Relaxed structures: TiMnFePt

Films of TiMnFePt with (110) faces were cut to different thicknesses. Each has the bulk's composition, and bare surfaces. The in-plane lattice was held at the bulk's, and all atoms relaxed.

The (110) surface of TiMnFePt (F-43m), 4.2 Å film, spin-polarized, relaxed in PBEsol (doubtful):
8
Lattice="5.9874 0 0 0 4.2337 0 0 0 15.1169" pbc="T T F"
Ti 2.92 2.117 6.417
Mn 5.918 2.117 6.487
Pt 1.39 0 6.563
Fe 4.741 0 6.918
Fe 1.747 2.117 8.199
Mn 2.924 0 8.63
Pt 4.383 2.117 8.554
Ti 5.914 0 8.7

The (110) surface of TiMnFePt (F-43m), 6.4 Å film, spin-polarized, relaxed in PBEsol (doubtful):
12
Lattice="5.9874 0 0 0 4.2337 0 0 0 17.2338" pbc="T T F"
Mn 5.939 2.117 6.376
Ti 3.008 2.117 6.505
Pt 1.471 0 6.587
Fe 4.448 0 6.743
Mn 3.02 0 8.617
Ti 5.986 0 8.617
Fe 1.641 2.117 8.617
Pt 4.525 2.117 8.617
Fe 4.448 0 10.491
Pt 1.471 0 10.647
Ti 3.008 2.117 10.729
Mn 5.939 2.117 10.858

The (110) surface of TiMnFePt (F-43m), 8.5 Å film, spin-polarized, relaxed in PBEsol (doubtful):
16
Lattice="5.9874 0 0 0 4.2337 0 0 0 19.3506" pbc="T T F"
Mn 5.945 2.117 6.399
Ti 2.994 2.117 6.485
Pt 1.458 0 6.589
Fe 4.494 0 6.728
Ti 0.005 0 8.639
Mn 3.003 0 8.606
Fe 1.542 2.117 8.595
Pt 4.508 2.117 8.608
Pt 1.514 0 10.743
Mn 0.01 2.117 10.745
Ti 2.999 2.117 10.711
Fe 4.536 0 10.755
Fe 1.5 2.117 12.622
Pt 4.452 2.117 12.762
Ti 0.001 0 12.866
Mn 2.951 0 12.951
